Relaxed structures: Fe2Al

Films of Fe2Al with (110) faces were cut to different thicknesses. Each has the bulk's composition, and bare surfaces. The in-plane lattice was held at the bulk's, and all atoms relaxed.

Fe2Al (I41/amd), spin-polarized, relaxed in r2SCAN:
{"group": "I4_1/amd", "origin": 2, "cell": {"a": 3.636, "c": 22.64}, "sites": [["Al", "8e", 0, 0.25, 0.794], ["Fe", "8e", 0, 0.25, 0.1254], ["Fe", "8e", 0, 0.25, 0.2914]]}

The (110) surface of Fe2Al (I41/amd), 3.8 Å film, spin-polarized, relaxed in r2SCAN:
18
Lattice="5.1424 0 0 -2.5712 11.3208 0 0 0 15.5219" pbc="T T F"
Al -0.032 1.772 6.375
Al 2.603 9.548 6.375
Fe 2.559 1.736 6.598
Fe 2.646 5.607 6.624
Fe -0.074 5.713 6.624
Fe 0.012 9.585 6.598
Fe 1.286 0.022 7.761
Al 1.286 3.732 7.761
Fe 3.857 3.66 7.761
Al 1.286 7.589 7.761
Fe -1.286 7.66 7.761
Fe 1.286 11.299 7.761
Fe 0.012 1.736 8.924
Fe -0.074 5.607 8.898
Fe 2.646 5.713 8.898
Fe 2.559 9.585 8.924
Al 2.603 1.772 9.147
Al -0.032 9.548 9.147

The (110) surface of Fe2Al (I41/amd), 3.8 Å film, spin-polarized, relaxed in PBEsol:
18
Lattice="5.0438 0 0 -2.5219 11.1556 0 0 0 15.5219" pbc="T T F"
Al -0.015 1.703 6.37
Al 2.537 9.452 6.37
Fe 2.574 5.536 6.647
Fe -0.052 5.62 6.647
Fe 2.539 1.761 6.707
Fe -0.018 9.395 6.707
Fe 1.261 0.008 7.761
Fe 3.783 3.639 7.761
Al 1.261 3.702 7.761
Fe -1.261 7.517 7.761
Al 1.261 7.454 7.761
Fe 1.261 11.148 7.761
Fe -0.018 1.761 8.815
Fe 2.539 9.395 8.815
Fe -0.052 5.536 8.875
Fe 2.574 5.62 8.875
Al 2.537 1.703 9.152
Al -0.015 9.452 9.152

The (110) surface of Fe2Al (I41/amd), 5.0 Å film, spin-polarized, relaxed in r2SCAN:
24
Lattice="5.1424 0 0 -2.5712 11.3208 0 0 0 16.7828" pbc="T T F"
Fe 2.645 5.57 6.313
Fe -0.073 5.751 6.313
Al -0.026 1.519 6.583
Al 2.597 9.802 6.583
Fe 2.555 1.5 6.794
Fe 0.016 9.821 6.794
Al 1.265 3.713 7.374
Al 1.306 7.608 7.374
Fe 3.834 3.62 7.569
Fe -1.263 7.701 7.569
Fe 3.867 0.027 8.161
Fe -1.296 11.294 8.161
Fe -0.01 5.633 8.622
Fe 2.581 5.688 8.622
Fe 0.023 2.04 9.214
Fe 2.549 9.28 9.214
Al 2.592 1.948 9.408
Al -0.021 9.373 9.408
Fe 1.302 4.16 9.988
Fe 1.269 7.16 9.988
Al 3.883 4.141 10.2
Al -1.312 7.179 10.2
Fe 1.212 0.091 10.47
Fe 1.359 11.23 10.47

The (110) surface of Fe2Al (I41/amd), 5.0 Å film, spin-polarized, relaxed in PBEsol:
24
Lattice="5.0438 0 0 -2.5219 11.1556 0 0 0 16.7828" pbc="T T F"
Al -0.026 1.588 6.509
Fe -0.103 5.587 6.542
Fe 2.625 5.568 6.542
Al 2.548 9.567 6.509
Fe 2.53 1.666 6.77
Fe -0.008 9.49 6.77
Al 1.263 3.709 7.506
Al 1.259 7.447 7.506
Fe 3.779 3.624 7.674
Fe -1.257 7.532 7.674
Fe 3.772 0.002 7.934
Fe -1.25 11.154 7.934
Fe 0.011 5.576 8.849
Fe 2.511 5.579 8.849
Fe 0.004 1.954 9.109
Fe 2.518 9.202 9.109
Al 2.52 1.869 9.277
Al 0.002 9.287 9.277
Fe 1.253 3.912 10.013
Fe 1.269 7.243 10.013
Fe 1.158 0.01 10.241
Fe 1.364 11.146 10.241
Al 3.809 3.99 10.274
Al -1.287 7.166 10.274

The (110) surface of Fe2Al (I41/amd), 6.3 Å film, spin-polarized, relaxed in r2SCAN:
30
Lattice="5.1424 0 0 -2.5712 11.3208 0 0 0 18.0437" pbc="T T F"
Al -0.047 1.799 6.368
Al 2.618 9.522 6.368
Fe 2.553 1.731 6.539
Fe 0.018 9.589 6.539
Fe 2.613 5.62 6.627
Fe -0.042 5.701 6.627
Fe 1.271 0.002 7.647
Al 1.253 3.749 7.647
Al 1.318 7.572 7.647
Fe 1.3 11.318 7.647
Fe 3.822 3.689 7.759
Fe -1.251 7.632 7.759
Al 2.571 1.745 9.022
Fe 0 1.819 9.022
Fe 0 5.656 9.022
Fe 2.571 5.664 9.022
Fe 2.571 9.502 9.022
Al 0 9.576 9.022
Fe 1.321 3.689 10.285
Fe 1.251 7.632 10.285
Fe 3.871 0.002 10.397
Al 3.89 3.749 10.397
Al -1.318 7.572 10.397
Fe -1.3 11.318 10.397
Fe 2.529 5.62 11.417
Fe 0.042 5.701 11.417
Fe 2.589 1.731 11.505
Fe -0.018 9.589 11.505
Al 0.047 1.799 11.676
Al 2.524 9.522 11.676

The (110) surface of Fe2Al (I41/amd), 6.3 Å film, spin-polarized, relaxed in PBEsol:
30
Lattice="5.0438 0 0 -2.5219 11.1556 0 0 0 18.0437" pbc="T T F"
Al -0.04 1.721 6.455
Al 2.562 9.434 6.455
Fe 2.508 1.7 6.645
Fe 0.014 9.455 6.645
Fe -0.099 5.575 6.652
Fe 2.621 5.58 6.652
Al 1.267 3.739 7.678
Fe 3.78 3.666 7.736
Al 1.255 7.416 7.678
Fe -1.258 7.489 7.736
Fe 1.235 0.012 7.76
Fe 1.287 11.144 7.76
Al 2.522 1.765 9.022
Fe 0 1.878 9.022
Fe 0 5.555 9.022
Fe 2.522 5.6 9.022
Fe 2.522 9.278 9.022
Al 0 9.39 9.022
Fe 3.808 0.012 10.284
Fe 1.264 3.666 10.308
Fe 1.258 7.489 10.308
Fe -1.287 11.144 10.284
Al 3.777 3.739 10.366
Al -1.255 7.416 10.366
Fe 2.536 1.7 11.399
Fe 0.099 5.575 11.392
Fe 2.423 5.58 11.392
Fe -0.014 9.455 11.399
Al 0.04 1.721 11.589
Al 2.481 9.434 11.589

The (110) surface of Fe2Al (I41/amd), 7.6 Å film, spin-polarized, relaxed in r2SCAN:
36
Lattice="5.1424 0 0 -2.5712 11.3208 0 0 0 19.3047" pbc="T T F"
Al -0.043 1.736 6.42
Al 2.614 9.585 6.42
Fe 2.56 1.682 6.581
Fe 2.615 5.618 6.564
Fe -0.043 5.703 6.564
Fe 0.011 9.639 6.581
Al 1.261 3.74 7.578
Al 1.31 7.581 7.578
Fe 3.832 3.683 7.68
Fe -1.261 7.638 7.68
Fe 1.275 0.005 7.752
Fe 1.296 11.316 7.752
Fe 0.019 5.646 8.932
Fe 2.552 5.675 8.932
Al 2.566 1.805 9.077
Fe -0.008 1.87 9.072
Al 0.005 9.516 9.077
Fe 2.579 9.451 9.072
Fe 1.293 3.79 10.233
Al 3.862 3.855 10.228
Al -1.291 7.466 10.228
Fe 1.278 7.531 10.233
Fe 1.267 0.015 10.372
Fe 1.304 11.306 10.372
Fe 2.596 1.978 11.625
Fe 0.01 5.655 11.553
Fe 2.561 5.665 11.553
Fe -0.025 9.343 11.625
Al 0.025 1.921 11.727
Al 2.546 9.4 11.727
Fe 3.813 0.043 12.741
Fe 3.868 3.979 12.723
Fe -1.297 7.342 12.723
Fe -1.242 11.278 12.741
Al 1.329 3.925 12.885
Al 1.242 7.396 12.885

The (110) surface of Fe2Al (I41/amd), 7.6 Å film, spin-polarized, relaxed in PBEsol:
36
Lattice="5.0438 0 0 -2.5219 11.1556 0 0 0 19.3047" pbc="T T F"
Al -0.041 1.679 6.454
Al 2.562 9.477 6.454
Fe -0.094 5.576 6.624
Fe 2.615 5.58 6.624
Fe 2.507 1.667 6.673
Fe 0.015 9.489 6.673
Al 1.26 3.704 7.628
Al 1.262 7.452 7.628
Fe 3.775 3.644 7.692
Fe -1.254 7.512 7.692
Fe 1.244 0.008 7.797
Fe 1.278 11.148 7.797
Fe 0.034 5.568 8.963
Fe 2.488 5.587 8.963
Fe -0.004 1.849 9.065
Al 2.519 1.764 9.106
Fe 2.526 9.306 9.065
Al 0.003 9.391 9.106
Fe 1.265 3.728 10.24
Al 3.786 3.813 10.199
Al -1.264 7.342 10.199
Fe 1.257 7.427 10.24
Fe 1.227 0.009 10.342
Fe 1.295 11.146 10.342
Fe 0.017 5.57 11.508
Fe 2.505 5.586 11.508
Fe 2.529 1.934 11.612
Fe -0.007 9.222 11.612
Al 0.001 1.874 11.677
Al 2.521 9.281 11.677
Fe 3.798 3.911 12.632
Fe -1.276 7.245 12.632
Fe 1.355 0.002 12.681
Fe 1.167 11.154 12.681
Al 1.301 3.899 12.851
Al 1.22 7.257 12.851
